Relaxed structures from a DFT study of Cr on Zr's site in ZrO2 (P42/nmc)

They can include metastable forms and reference structures, such as a clean host or a free molecule. Learned potentials proposed many of the starting structures, and made any amorphous part.

A periodic cell (CrO96Zr47, charge +1, atomic moments summing to 0.9 μB), relaxed in r2SCAN:
144
Lattice="0 -7.2017 10.4544 7.2017 -10.8025 0 7.2017 10.8025 0" pbc="T T T"
O 8.108 -6.274 0.235
O 4.501 -2.731 0.24
O 4.498 4.528 0.234
O 8.105 8.075 0.24
O 4.516 -6.327 0.282
O 8.08 -2.683 0.297
O 11.727 -2.681 0.297
O 0.945 0.903 0.342
O 4.463 0.9 0.341
O 8.088 0.897 0.272
O 11.72 0.898 0.272
O 8.089 4.475 0.281
Zr 8.13 -8.043 1.268
Zr 4.51 -4.521 1.301
Zr 8.094 -4.49 1.295
Zr 11.712 -4.489 1.295
Zr 0.929 -0.95 1.273
Zr 4.476 -0.953 1.272
Zr 8.07 -0.881 1.332
Zr 11.734 -0.879 1.335
Zr 8.075 2.671 1.332
Zr 11.731 2.674 1.334
Zr 4.475 2.757 1.264
Zr 8.096 6.281 1.3
O 9.904 -7.848 2.243
O 2.703 -1.164 2.246
O 2.704 -4.495 2.348
O 6.305 -4.505 2.341
O 9.902 -4.514 2.341
O 9.902 -0.894 2.327
O 9.903 2.694 2.334
O 6.301 6.301 2.34
O 6.376 -8.246 2.367
O 6.229 -0.762 2.375
O 13.578 -0.766 2.376
O 6.228 2.563 2.369
O 4.526 -6.349 2.882
O 8.058 -6.275 2.872
O 0.856 -2.74 2.869
O 4.549 -2.74 2.868
O 8.081 -2.655 2.887
O 11.724 -2.656 2.886
O 8.109 0.901 2.898
O 11.697 0.898 2.898
O 4.547 4.532 2.873
O 8.081 4.457 2.88
O 8.404 -9.91 3.039
O 4.201 0.892 3.04
Zr 2.702 -6.315 3.937
Zr 6.298 -6.288 3.92
Zr 9.905 -6.313 3.858
Zr 2.702 -2.7 3.855
Zr 6.307 -2.719 3.919
Zr 9.902 -2.695 3.935
Zr 13.498 -2.719 3.915
Cr 2.702 0.897 3.923
Zr 9.903 0.898 3.894
Zr 6.309 4.513 3.917
Zr 6.307 -9.904 3.992
Zr 6.297 0.898 3.992
O 9.909 -8.402 4.81
O 2.696 -0.605 4.813
O 2.701 -4.501 4.912
O 9.904 -4.508 4.917
O 6.266 -11.768 4.973
O 6.262 -8.042 4.971
O 6.304 -4.504 4.976
O 13.505 -4.504 4.975
O 6.343 -0.965 4.973
O 9.902 -0.88 4.964
O 9.906 2.673 4.961
O 6.338 2.761 4.973
O 4.574 -9.906 5.486
O 8.223 -6.369 5.478
O 11.581 -6.367 5.479
O 4.452 -6.282 5.511
O 8.154 -2.727 5.506
O 11.655 -2.726 5.506
O 1.023 -2.641 5.47
O 4.381 -2.639 5.468
O 8.032 0.899 5.485
O 8.152 4.519 5.51
O 7.83 -9.902 5.598
O 4.774 0.897 5.598
Zr 4.493 -8.095 6.528
Zr 0.915 -4.468 6.522
Zr 4.484 -4.468 6.524
Zr 8.12 -4.536 6.526
Zr 11.687 -4.536 6.524
Zr 8.114 -0.913 6.525
Zr 11.696 -0.915 6.526
Zr 8.11 2.709 6.53
Zr 8.045 -11.684 6.566
Zr 8.046 -8.127 6.576
Zr 11.76 -8.126 6.572
Zr 4.559 -0.882 6.57
O 9.902 -11.701 7.5
O 9.905 -8.126 7.503
O 2.699 -4.465 7.543
O 6.274 -11.714 7.599
O 2.702 -8.094 7.555
O 6.278 -8.095 7.606
O 6.304 -4.504 7.555
O 9.905 -4.548 7.565
O 13.5 -4.504 7.557
O 6.33 -0.917 7.6
O 9.903 -0.9 7.571
O 6.327 2.705 7.604
O 8.084 -13.495 8.09
O 4.495 -9.903 8.092
O 8.096 -9.906 8.15
O 0.905 -6.283 8.134
O 4.494 -6.276 8.134
O 8.089 -6.318 8.114
O 11.719 -6.319 8.114
O 4.516 -2.694 8.089
O 8.12 -2.73 8.11
O 11.688 -2.724 8.111
O 4.51 0.89 8.149
O 8.11 0.896 8.091
Zr 6.284 -13.509 9.143
Zr 2.701 -9.931 9.123
Zr 9.903 -6.3 9.141
Zr 2.7 -2.677 9.106
Zr 6.319 -2.707 9.142
Zr 6.281 -9.904 9.162
Zr 9.905 -9.879 9.152
Zr 2.699 -6.307 9.156
Zr 6.293 -6.301 9.16
Zr 13.511 -6.3 9.161
Zr 9.902 -2.724 9.162
Zr 6.327 0.899 9.164
O 2.702 -8.119 10.145
O 2.704 -4.48 10.133
O 6.323 -15.303 10.193
O 6.295 -11.709 10.193
O 9.904 -11.681 10.159
O 6.276 -8.104 10.206
O 9.904 -8.093 10.168
O 13.534 -8.102 10.206
O 6.281 -4.501 10.192
O 9.904 -4.522 10.188
O 6.311 -0.906 10.193
O 9.902 -0.926 10.188

A periodic cell (CrO40Zr19, atomic moments summing to 1.8 μB), relaxed in r2SCAN:
60
Lattice="3.6008 7.2017 -5.2272 3.6008 7.2017 5.2272 7.2017 -3.6008 -5.2272" pbc="T T T"
O 9.958 2.825 -8.074
O 8.09 4.464 -7.574
Zr 6.352 4.48 -6.527
Zr 10.022 4.496 -6.508
O 6.283 2.735 -5.46
O 9.895 2.655 -5.458
O 6.299 6.279 -5.537
O 9.881 6.338 -5.476
O 13.45 9.926 -5.451
O 8.016 0.904 -4.962
O 4.362 4.471 -4.959
O 8.157 4.488 -4.965
O 8.045 8.116 -4.909
O 11.792 8.074 -4.943
Zr 8.144 -0.887 -3.914
Zr 4.509 2.694 -3.901
Zr 8.107 2.699 -3.893
Zr 4.516 6.259 -3.92
Zr 8.076 6.273 -3.934
Zr 11.645 6.309 -3.888
Zr 8.105 9.944 -3.928
Zr 11.713 9.907 -3.901
O 6.296 5.974 -2.995
O 6.324 10.242 -2.996
O 6.365 -1.075 -2.856
O 2.679 2.598 -2.937
O 6.297 2.788 -2.852
O 9.845 6.478 -2.856
O 9.909 2.61 -2.845
O 9.862 9.78 -2.848
O 4.567 0.886 -2.321
O 8.037 0.927 -2.332
O 4.428 4.448 -2.329
O 8.178 4.475 -2.337
O 11.729 8.142 -2.341
O 8.185 11.76 -2.325
O 4.797 8.114 -2.21
O 7.837 8.11 -2.239
Zr 2.711 0.901 -1.328
Zr 2.672 4.517 -1.295
Zr 6.301 4.535 -1.345
Zr 9.843 8.105 -1.273
Zr 6.312 11.675 -1.339
Zr 6.317 0.93 -1.247
Zr 9.896 4.476 -1.243
Cr 6.363 8.102 -1.161
O 6.265 6.463 -0.366
O 6.289 9.74 -0.361
O 2.694 2.722 -0.306
O 6.34 2.684 -0.226
O 9.902 6.27 -0.242
O 0.944 0.885 0.335
O 4.619 4.53 0.262
O 7.993 4.535 0.279
O 8.192 8.09 0.299
O 4.316 8.11 0.355
Zr 4.496 6.305 1.333
Zr 8.168 6.294 1.341
O 6.331 6.403 2.289
O 4.448 8.118 2.934

A periodic cell (CrO96Zr47, atomic moments summing to 1.8 μB), relaxed in r2SCAN:
144
Lattice="0 -7.2017 10.4544 7.2017 -10.8025 0 7.2017 10.8025 0" pbc="T T T"
O 8.109 -6.299 0.25
O 4.502 -2.721 0.247
O 4.505 4.51 0.246
O 8.106 8.093 0.249
O 4.51 -6.317 0.277
O 8.093 -2.698 0.285
O 11.715 -2.692 0.277
O 0.922 0.9 0.303
O 4.495 0.895 0.301
O 8.098 0.895 0.268
O 11.705 0.898 0.266
O 8.094 4.486 0.277
Zr 8.146 -8.087 1.298
Zr 4.509 -4.511 1.3
Zr 8.101 -4.51 1.293
Zr 11.71 -4.502 1.294
Zr 0.944 -0.917 1.294
Zr 4.477 -0.931 1.284
Zr 8.084 -0.891 1.316
Zr 11.734 -0.883 1.319
Zr 4.477 2.721 1.281
Zr 8.089 2.679 1.316
Zr 11.735 2.678 1.321
Zr 8.104 6.298 1.295
O 9.915 -7.82 2.246
O 2.71 -1.183 2.248
O 6.367 -8.213 2.346
O 2.706 -4.514 2.336
O 6.307 -4.504 2.333
O 9.904 -4.495 2.332
O 9.908 -0.887 2.318
O 6.25 -0.797 2.349
O 13.57 -0.795 2.347
O 6.25 2.594 2.345
O 9.91 2.682 2.322
O 6.306 6.298 2.328
O 4.525 -6.347 2.876
O 8.065 -6.265 2.887
O 0.864 -2.747 2.882
O 4.546 -2.746 2.883
O 8.086 -2.657 2.881
O 11.724 -2.66 2.875
O 8.102 0.898 2.894
O 11.725 0.897 2.894
O 4.546 4.543 2.888
O 8.089 4.453 2.876
O 8.39 -9.9 2.985
O 4.25 0.897 2.959
Zr 6.41 -9.903 3.919
Zr 2.706 -6.31 3.921
Zr 6.299 -6.29 3.922
Zr 9.905 -6.334 3.881
Zr 2.702 -2.675 3.878
Zr 6.309 -2.711 3.919
Zr 9.905 -2.699 3.921
Zr 13.499 -2.717 3.918
Zr 6.248 0.895 3.92
Zr 9.921 0.898 3.888
Zr 6.312 4.504 3.916
Cr 2.759 0.897 4.028
O 6.293 -11.739 4.945
O 9.88 -8.274 4.868
O 6.292 -8.07 4.947
O 2.697 -4.514 4.921
O 9.898 -4.494 4.927
O 9.899 -0.89 4.948
O 2.673 -0.734 4.867
O 9.903 2.684 4.943
O 6.297 -4.501 4.967
O 13.5 -4.509 4.965
O 6.292 -0.928 4.952
O 6.29 2.722 4.951
O 4.54 -9.907 5.487
O 4.478 -6.295 5.497
O 8.173 -6.325 5.488
O 11.616 -6.333 5.491
O 0.973 -2.683 5.481
O 4.417 -2.674 5.481
O 8.115 -2.707 5.496
O 11.682 -2.712 5.496
O 4.57 0.897 5.494
O 8.045 0.897 5.487
O 8.116 4.501 5.496
O 7.931 -9.905 5.551
Zr 8.077 -11.697 6.532
Zr 4.504 -8.112 6.512
Zr 8.079 -8.114 6.535
Zr 11.721 -8.12 6.533
Zr 0.91 -4.493 6.521
Zr 4.489 -4.489 6.521
Zr 8.114 -4.509 6.527
Zr 11.688 -4.514 6.526
Zr 4.519 -0.891 6.533
Zr 8.106 -0.899 6.521
Zr 11.706 -0.898 6.516
Zr 8.104 2.691 6.519
O 9.899 -11.716 7.525
O 2.703 -8.099 7.543
O 9.902 -8.104 7.528
O 2.698 -4.497 7.546
O 6.291 -11.715 7.572
O 6.293 -8.097 7.573
O 6.302 -4.499 7.553
O 9.902 -4.52 7.564
O 13.501 -4.506 7.553
O 6.308 -0.907 7.566
O 9.905 -0.894 7.557
O 6.308 2.697 7.568
O 8.093 -13.51 8.096
O 4.505 -9.903 8.095
O 8.104 -9.908 8.13
O 0.9 -6.298 8.118
O 4.502 -6.289 8.117
O 8.095 -6.307 8.11
O 11.709 -6.309 8.109
O 4.506 -2.704 8.095
O 8.112 -2.711 8.111
O 11.695 -2.719 8.112
O 4.505 0.894 8.11
O 8.106 0.899 8.096
Zr 6.295 -13.515 9.142
Zr 2.707 -9.921 9.122
Zr 9.907 -9.894 9.145
Zr 2.702 -6.309 9.132
Zr 6.3 -6.306 9.149
Zr 9.901 -6.302 9.139
Zr 13.503 -6.301 9.147
Zr 2.697 -2.694 9.116
Zr 6.307 -2.709 9.138
Zr 6.299 -9.908 9.15
Zr 9.903 -2.714 9.152
Zr 6.313 0.902 9.152
O 2.708 -8.109 10.146
O 2.71 -4.502 10.142
O 6.304 -15.31 10.18
O 6.302 -11.712 10.179
O 9.905 -11.7 10.158
O 6.298 -8.109 10.184
O 9.902 -8.1 10.164
O 13.509 -8.101 10.183
O 6.3 -4.504 10.177
O 9.9 -4.512 10.179
O 6.308 -0.904 10.175
O 9.9 -0.91 10.173

A periodic cell (CrO96Zr47, atomic moments summing to 1.8 μB), relaxed in r2SCAN:
144
Lattice="0 -7.2017 10.4544 7.2017 -10.8025 0 7.2017 10.8025 0" pbc="T T T"
O 4.499 -6.311 0.285
O 8.093 -6.282 0.265
O 4.492 -2.701 0.276
O 8.087 -2.688 0.296
O 11.712 -2.687 0.296
O 0.917 0.909 0.319
O 4.483 0.912 0.319
O 8.091 0.901 0.277
O 11.708 0.898 0.277
O 4.504 4.523 0.265
O 8.1 4.493 0.285
O 8.109 8.101 0.275
Zr 8.108 -8.07 1.303
Zr 4.494 -4.507 1.306
Zr 8.103 -4.493 1.316
Zr 11.699 -4.492 1.317
Zr 0.909 -0.909 1.308
Zr 4.489 -0.904 1.308
Zr 8.089 -0.884 1.333
Zr 11.71 -0.884 1.336
Zr 4.495 2.737 1.301
Zr 8.095 2.686 1.326
Zr 11.706 2.684 1.327
Zr 8.105 6.295 1.306
O 9.902 -7.907 2.271
O 2.699 -4.475 2.349
O 6.29 -4.48 2.346
O 9.9 -4.459 2.333
O 9.899 -0.896 2.336
O 9.901 2.715 2.344
O 6.309 6.325 2.345
O 6.325 -8.172 2.357
O 2.698 -0.895 2.367
O 6.263 -0.794 2.36
O 13.539 -0.797 2.361
O 6.275 2.634 2.358
O 4.508 -6.308 2.888
O 8.073 -6.273 2.894
O 0.892 -2.672 2.886
O 4.507 -2.67 2.885
O 8.08 -2.664 2.896
O 11.72 -2.664 2.897
O 8.111 0.909 2.901
O 11.692 0.906 2.901
O 4.527 4.533 2.896
O 8.092 4.497 2.888
O 8.263 -9.849 2.981
O 4.338 0.949 2.981
Cr 2.701 0.799 3.785
Zr 9.901 -6.449 3.929
Zr 2.7 -6.296 3.948
Zr 6.291 -6.293 3.916
Zr 6.301 -2.717 3.917
Zr 9.899 -2.746 3.944
Zr 13.499 -2.714 3.917
Zr 2.699 -2.644 3.922
Zr 9.901 0.892 3.918
Zr 6.309 4.51 3.917
Zr 6.321 -9.899 3.969
Zr 6.281 0.901 3.969
O 9.909 -8.396 4.855
O 9.9 -4.555 4.928
O 2.696 -4.471 4.927
O 2.703 -0.654 4.887
O 6.24 -11.761 4.958
O 6.238 -8.048 4.958
O 6.299 -4.506 4.974
O 13.506 -4.503 4.974
O 6.367 -0.962 4.954
O 9.9 -0.9 4.959
O 9.902 2.687 4.965
O 6.357 2.753 4.958
O 4.534 -9.905 5.507
O 8.188 -6.37 5.494
O 11.613 -6.369 5.494
O 4.445 -6.277 5.517
O 0.985 -2.65 5.491
O 4.416 -2.654 5.491
O 8.154 -2.739 5.512
O 11.651 -2.737 5.511
O 8.065 0.896 5.506
O 8.15 4.523 5.518
O 7.799 -9.916 5.597
O 4.808 0.882 5.599
Zr 11.718 -8.151 6.541
Zr 4.496 -8.097 6.536
Zr 8.077 -8.148 6.548
Zr 0.907 -4.475 6.535
Zr 4.49 -4.477 6.538
Zr 8.119 -4.543 6.528
Zr 11.68 -4.543 6.526
Zr 8.108 -0.92 6.524
Zr 11.689 -0.92 6.523
Zr 8.098 2.705 6.534
Zr 8.06 -11.681 6.565
Zr 4.533 -0.882 6.565
O 9.898 -11.71 7.534
O 9.899 -8.116 7.535
O 6.276 -11.713 7.591
O 2.696 -8.095 7.578
O 6.29 -8.084 7.59
O 2.697 -4.475 7.559
O 6.304 -4.504 7.56
O 9.9 -4.523 7.572
O 13.495 -4.504 7.559
O 6.319 -0.92 7.59
O 9.9 -0.894 7.575
O 6.305 2.711 7.59
O 8.084 -13.503 8.112
O 4.494 -9.891 8.117
O 8.1 -9.909 8.149
O 0.899 -6.285 8.134
O 4.494 -6.28 8.135
O 8.094 -6.3 8.12
O 11.705 -6.303 8.119
O 4.51 -2.703 8.114
O 8.11 -2.718 8.119
O 11.69 -2.715 8.118
O 4.496 0.887 8.148
O 8.102 0.904 8.116
Zr 2.696 -9.905 9.143
Zr 9.9 -6.302 9.143
Zr 2.696 -2.691 9.132
Zr 6.283 -13.504 9.154
Zr 6.283 -9.899 9.164
Zr 9.899 -9.891 9.17
Zr 2.696 -6.304 9.159
Zr 6.297 -6.298 9.159
Zr 13.501 -6.298 9.157
Zr 6.314 -2.7 9.153
Zr 9.899 -2.711 9.156
Zr 6.312 0.905 9.162
O 6.304 -15.3 10.19
O 6.282 -11.7 10.191
O 9.899 -11.694 10.174
O 2.7 -8.103 10.196
O 6.28 -8.1 10.199
O 9.899 -8.094 10.18
O 13.522 -8.099 10.2
O 2.699 -4.49 10.155
O 6.294 -4.496 10.191
O 9.9 -4.513 10.188
O 6.316 -0.896 10.19
O 9.901 -0.908 10.187

A periodic cell (CrO40Zr19, charge -4, atomic moments summing to 3.5 μB), relaxed in r2SCAN:
60
Lattice="3.6008 7.2017 -5.2272 3.6008 7.2017 5.2272 7.2017 -3.6008 -5.2272" pbc="T T T"
O 9.809 2.524 -8.113
O 8.119 4.409 -7.553
Zr 6.349 4.588 -6.539
Zr 9.931 4.561 -6.468
O 6.143 2.796 -5.642
O 9.918 2.674 -5.462
O 6.439 6.359 -5.546
O 9.782 6.379 -5.524
O 13.496 9.907 -5.446
O 7.916 1.044 -5.05
O 4.526 4.595 -4.963
O 11.686 8.059 -4.961
O 8.129 4.474 -4.93
O 8.106 8.253 -4.936
Zr 8.169 -0.676 -3.964
Zr 4.546 2.788 -3.978
Zr 11.63 9.92 -3.969
Zr 8.141 6.384 -3.924
Zr 8.269 2.701 -3.84
Zr 11.799 6.276 -3.849
Zr 4.438 6.363 -3.821
Zr 7.869 10.052 -3.82
O 6.337 2.642 -2.982
O 6.314 5.993 -3.047
O 9.846 9.824 -2.989
O 6.39 -0.997 -2.878
O 9.936 6.225 -2.915
O 2.778 2.655 -2.792
O 9.994 2.87 -2.748
O 6.183 9.682 -2.678
O 4.526 0.795 -2.3
O 8.124 0.931 -2.342
O 4.483 4.443 -2.321
O 8.164 4.47 -2.287
O 8.084 7.91 -2.346
O 11.682 7.997 -2.337
O 8.111 11.659 -2.312
O 4.436 7.695 -2.152
Cr 6.27 8.109 -1.44
Zr 6.322 0.988 -1.306
Zr 2.665 4.544 -1.32
Zr 9.939 4.523 -1.266
Zr 6.34 4.671 -1.323
Zr 9.815 8.147 -1.334
Zr 2.77 0.97 -1.245
Zr 6.313 11.646 -1.231
O 6.556 2.754 -0.412
O 9.978 6.323 -0.288
O 6.408 6.432 -0.301
O 2.663 2.762 -0.204
O 6.348 9.945 -0.107
O 4.76 4.483 0.2
O 8.164 4.558 0.311
O 0.967 0.934 0.413
O 8.355 8.135 0.38
O 4.25 8.12 0.45
Zr 4.458 6.209 1.282
Zr 8.135 6.368 1.301
O 6.309 6.22 2.297
O 4.591 8.169 3.025

A periodic cell (CrO40Zr19, charge +2), relaxed in HSE06:
60
Lattice="3.6008 7.2017 -5.2272 3.6008 7.2017 5.2272 7.2017 -3.6008 -5.2272" pbc="T T T"
O 9.999 2.853 -8.074
O 10.028 6.06 -8.019
O 8.059 4.423 -7.621
Zr 6.305 4.448 -6.603
Zr 9.864 4.487 -6.42
O 6.277 6.217 -5.588
O 13.429 9.947 -5.451
O 9.874 2.62 -5.448
O 6.335 2.779 -5.448
O 9.816 6.37 -5.428
O 8.001 0.908 -5.019
O 8.207 4.489 -5.019
O 11.86 8.004 -4.999
O 7.959 8.14 -4.826
Zr 8.158 -0.872 -3.971
Zr 4.492 6.153 -4.011
Zr 8.05 6.269 -3.972
Zr 8.116 10.049 -4.012
Zr 4.532 2.646 -3.873
Zr 8.104 2.698 -3.923
Zr 11.704 9.9 -3.923
Zr 11.556 6.311 -3.833
O 2.662 2.555 -3.018
O 6.27 5.949 -3.023
O 6.337 10.253 -3.025
O 9.894 2.596 -2.827
O 6.313 2.801 -2.827
O 9.78 6.539 -2.791
O 9.809 9.747 -2.847
O 8.025 0.931 -2.397
O 4.433 4.411 -2.417
O 8.183 4.467 -2.399
O 11.751 8.177 -2.395
O 8.174 11.789 -2.417
O 4.585 0.871 -2.255
O 4.917 8.128 -2.174
O 7.695 8.074 -2.171
Zr 6.316 4.458 -1.425
Zr 2.701 4.551 -1.375
Zr 6.291 11.743 -1.425
Zr 2.704 0.898 -1.308
Cr 6.304 8.1 -1.31
Zr 6.355 0.899 -1.242
Zr 9.852 4.498 -1.243
Zr 9.944 8.114 -1.193
O 2.731 2.781 -0.362
O 6.279 6.714 -0.443
O 6.333 9.489 -0.445
O 6.38 2.652 -0.225
O 9.992 6.229 -0.201
O 4.744 4.625 0.174
O 7.949 4.595 0.228
O 7.864 11.577 0.174
O 1.047 0.859 0.399
O 4.152 8.135 0.407
O 8.456 8.067 0.408
Zr 8.251 6.288 1.394
Zr 4.473 6.354 1.354
O 6.342 6.444 2.211
O 4.421 8.126 2.972

A periodic cell (CrO40Zr19, charge +1, net moment 1 μB), relaxed in HSE06:
60
Lattice="3.6008 7.2017 -5.2272 3.6008 7.2017 5.2272 7.2017 -3.6008 -5.2272" pbc="T T T"
O 9.978 2.845 -8.094
O 8.077 4.439 -7.601
Zr 6.325 4.47 -6.588
Zr 9.922 4.497 -6.451
O 6.294 6.241 -5.578
O 9.887 2.632 -5.473
O 6.328 2.777 -5.474
O 9.845 6.371 -5.461
O 13.441 9.934 -5.469
O 7.999 0.911 -4.994
O 4.299 4.415 -5.018
O 8.214 4.497 -4.994
O 11.846 8.032 -4.976
O 7.992 8.14 -4.857
Zr 8.144 -0.875 -3.961
Zr 4.498 6.196 -3.983
Zr 8.069 6.283 -3.961
Zr 8.112 10.018 -3.985
Zr 4.525 2.669 -3.887
Zr 8.105 2.705 -3.921
Zr 11.593 6.313 -3.857
Zr 11.707 9.906 -3.922
O 2.67 2.588 -2.987
O 6.283 5.973 -3.03
O 6.328 10.232 -3.027
O 9.833 9.765 -2.868
O 6.398 -1.106 -2.828
O 9.899 2.597 -2.85
O 6.311 2.811 -2.85
O 9.813 6.513 -2.827
O 8.033 0.927 -2.369
O 4.437 4.443 -2.383
O 8.179 4.48 -2.37
O 11.736 8.172 -2.374
O 8.173 11.768 -2.384
O 4.57 0.886 -2.267
O 4.829 8.124 -2.174
O 7.783 8.081 -2.171
Zr 2.684 4.539 -1.361
Zr 6.313 4.52 -1.394
Zr 6.298 11.692 -1.394
Zr 2.705 0.904 -1.309
Zr 6.339 0.924 -1.254
Zr 9.872 4.483 -1.254
Cr 6.305 8.104 -1.307
Zr 9.89 8.113 -1.223
O 6.281 6.625 -0.446
O 6.335 9.585 -0.446
O 2.718 2.768 -0.35
O 6.373 2.675 -0.243
O 9.968 6.238 -0.234
O 4.712 4.596 0.21
O 7.966 4.577 0.251
O 1.018 0.87 0.368
O 4.182 8.131 0.408
O 8.432 8.083 0.411
Zr 4.484 6.343 1.341
Zr 8.218 6.298 1.369
O 6.339 6.42 2.24
O 4.44 8.119 2.959

A periodic cell (CrO40Zr19, net moment 2 μB), relaxed in HSE06:
60
Lattice="3.6008 7.2017 -5.2272 3.6008 7.2017 5.2272 7.2017 -3.6008 -5.2272" pbc="T T T"
O 9.948 2.811 -8.114
O 8.09 4.451 -7.578
Zr 6.339 4.493 -6.571
Zr 9.966 4.493 -6.502
O 6.295 6.266 -5.554
O 9.893 2.639 -5.503
O 6.322 2.762 -5.502
O 9.884 6.349 -5.504
O 13.458 9.915 -5.492
O 8.015 0.901 -4.967
O 4.344 4.453 -4.965
O 8.196 4.498 -4.968
O 11.815 8.058 -4.955
O 8.037 8.12 -4.891
Zr 8.117 -0.885 -3.941
Zr 4.514 2.687 -3.907
Zr 8.105 2.699 -3.919
Zr 4.511 6.246 -3.941
Zr 8.085 6.282 -3.937
Zr 11.645 6.292 -3.903
Zr 11.704 9.899 -3.921
Zr 8.094 9.958 -3.935
O 2.682 2.628 -2.953
O 6.297 6.022 -2.996
O 6.303 10.179 -2.997
O 6.353 -1.066 -2.88
O 9.906 2.606 -2.878
O 6.301 2.793 -2.877
O 9.852 6.464 -2.879
O 9.86 9.787 -2.886
O 11.718 8.149 -2.351
O 4.542 0.886 -2.29
O 8.039 0.922 -2.34
O 4.447 4.469 -2.337
O 8.168 4.477 -2.34
O 8.161 11.73 -2.338
O 4.746 8.094 -2.235
O 7.859 8.106 -2.228
Zr 2.7 0.897 -1.316
Zr 6.313 0.93 -1.272
Zr 2.663 4.509 -1.342
Zr 9.895 4.464 -1.272
Zr 6.312 4.554 -1.346
Cr 6.299 8.1 -1.29
Zr 9.84 8.108 -1.273
Zr 6.3 11.65 -1.349
O 6.313 6.527 -0.386
O 6.304 9.674 -0.388
O 2.715 2.733 -0.328
O 6.352 2.682 -0.265
O 9.929 6.248 -0.28
O 0.969 0.881 0.333
O 4.664 4.546 0.261
O 7.996 4.538 0.274
O 4.26 8.103 0.362
O 8.361 8.099 0.371
Zr 4.49 6.313 1.323
Zr 8.16 6.306 1.319
O 6.325 6.372 2.272
O 4.462 8.112 2.933

A periodic cell (CrO40Zr19, charge -1, net moment 3 μB), relaxed in HSE06:
60
Lattice="3.6008 7.2017 -5.2272 3.6008 7.2017 5.2272 7.2017 -3.6008 -5.2272" pbc="T T T"
O 9.937 2.762 -8.12
O 8.12 4.481 -7.539
Zr 10.072 4.497 -6.6
Zr 6.351 4.494 -6.504
O 6.303 6.331 -5.553
O 6.251 2.672 -5.52
O 9.961 2.726 -5.521
O 9.966 6.266 -5.523
O 13.502 9.905 -5.504
O 4.498 4.522 -4.952
O 8.151 0.915 -4.926
O 8.059 4.485 -4.927
O 8.125 8.079 -4.928
O 11.7 8.114 -4.916
Zr 8.158 -0.877 -3.912
Zr 4.478 2.742 -3.941
Zr 8.105 2.701 -3.891
Zr 4.526 6.32 -3.923
Zr 8.045 6.274 -3.91
Zr 11.678 6.316 -3.931
Zr 8.08 9.883 -3.923
Zr 11.704 9.899 -3.897
O 6.283 5.97 -3.016
O 6.321 10.229 -3.017
O 6.349 -0.994 -2.912
O 2.675 2.638 -2.938
O 6.281 2.73 -2.92
O 9.927 2.667 -2.92
O 9.857 6.392 -2.913
O 9.87 9.836 -2.893
O 4.545 0.875 -2.324
O 8.057 0.955 -2.302
O 4.419 4.419 -2.324
O 8.152 4.445 -2.302
O 4.719 8.092 -2.278
O 7.887 8.105 -2.278
O 11.689 8.118 -2.312
O 8.189 11.779 -2.325
Zr 2.702 0.898 -1.382
Zr 6.271 4.503 -1.359
Zr 9.736 8.103 -1.374
Zr 6.338 11.7 -1.36
Zr 6.309 0.909 -1.264
Zr 2.654 4.508 -1.278
Zr 9.899 4.488 -1.265
Cr 6.303 8.099 -0.96
O 6.309 9.953 -0.351
O 2.706 2.669 -0.326
O 6.312 2.695 -0.279
O 6.301 6.247 -0.349
O 9.846 6.334 -0.296
O 0.881 0.921 0.3
O 4.51 4.477 0.274
O 8.114 4.484 0.313
O 4.609 8.101 0.29
O 7.999 8.101 0.289
Zr 4.527 6.258 1.288
Zr 8.129 6.283 1.293
O 6.332 6.36 2.289
O 4.462 8.122 2.903

A periodic cell (CrO40Zr19, charge -2, net moment 4 μB), relaxed in HSE06:
60
Lattice="3.6008 7.2017 -5.2272 3.6008 7.2017 5.2272 7.2017 -3.6008 -5.2272" pbc="T T T"
O 9.88 2.617 -8.14
O 8.112 4.482 -7.547
Zr 9.979 4.508 -6.601
Zr 6.339 4.505 -6.476
O 9.977 6.278 -5.551
O 6.383 2.692 -5.539
O 9.93 2.719 -5.55
O 6.354 6.335 -5.522
O 13.569 9.859 -5.53
O 8.182 0.889 -4.906
O 4.607 4.502 -4.922
O 8.088 4.511 -4.906
O 8.17 8.092 -4.891
O 11.687 8.095 -4.921
Zr 8.096 -0.947 -3.939
Zr 4.47 2.717 -3.904
Zr 8.088 2.689 -3.914
Zr 4.477 6.327 -3.928
Zr 8.029 6.3 -3.879
Zr 11.667 6.288 -3.941
Zr 8.058 9.884 -3.898
Zr 11.664 9.871 -3.901
O 6.247 6.042 -2.962
O 6.276 10.13 -2.974
O 6.307 -0.869 -2.911
O 2.656 2.647 -2.906
O 6.294 2.71 -2.911
O 9.924 2.707 -2.942
O 9.862 6.315 -2.925
O 9.87 9.851 -2.891
O 4.441 8.078 -2.498
O 4.496 0.929 -2.274
O 8.083 0.981 -2.282
O 4.43 4.397 -2.29
O 8.116 4.458 -2.289
O 7.982 8.079 -2.28
O 11.662 8.065 -2.309
O 8.161 11.732 -2.305
Zr 2.67 0.902 -1.354
Zr 6.297 0.917 -1.287
Zr 9.901 4.448 -1.307
Zr 2.629 4.494 -1.284
Zr 6.254 4.509 -1.333
Zr 9.768 8.083 -1.328
Zr 6.325 11.646 -1.333
Cr 6.253 8.086 -1.054
O 2.725 2.66 -0.299
O 6.338 2.716 -0.273
O 9.954 6.266 -0.323
O 6.387 6.196 -0.232
O 6.384 9.971 -0.24
O 0.929 0.881 0.201
O 4.548 8.084 0.23
O 4.489 4.488 0.302
O 8.227 4.454 0.324
O 8.34 8.094 0.396
Zr 4.525 6.284 1.284
Zr 8.104 6.276 1.288
O 6.32 6.342 2.331
O 4.479 8.098 2.839
